Relaxed structures: Y3Ag4InS8

In Y3Ag4InS8, every S atom was replaced by O, Se or Te. Each began in the structure of Y3Ag4InS8, and the atoms and the lattice relaxed within its symmetry.

Y3Ag4InSe8 (C2/m), held on the lattice of Y3Ag4InS8, relaxed in PBEsol:
{"group": "C2/m", "cell": {"a": 13.837, "b": 7.967, "c": 8.799, "beta": 122.52}, "sites": [["Ag", "2a", 0, 0, 0], ["Ag", "2b", 0, 0.5, 0], ["Ag", "4e", 0.25, 0.25, 0], ["In", "2d", 0, 0.5, 0.5], ["Se", "4i", 0.0964, 0.5, 0.3114], ["Se", "4i", 0.1011, 0, 0.3106], ["Se", "8j", 0.146, 0.2578, 0.6884], ["Y", "2c", 0, 0, 0.5], ["Y", "4f", 0.25, 0.25, 0.5]]}
